Relaxed structures: CoNiCu4

In CoNiCu4, every Ni atom was replaced by Ru or Pt. Each began in the structure of CoNiCu4, and the atoms and the lattice relaxed within its symmetry.

CoRuCu4 (R-3m), held on the lattice of CoNiCu4, spin-polarized, relaxed in PBEsol (VASP):
{"group": "R-3m", "cell": {"a": 3.826, "c": 18.707}, "sites": [["Co", "3a", 0, 0, 0], ["Cu", "6c", 0, 0, 0.1197], ["Cu", "6c", 0, 0, 0.3702], ["Ru", "3b", 0, 0, 0.5]]}
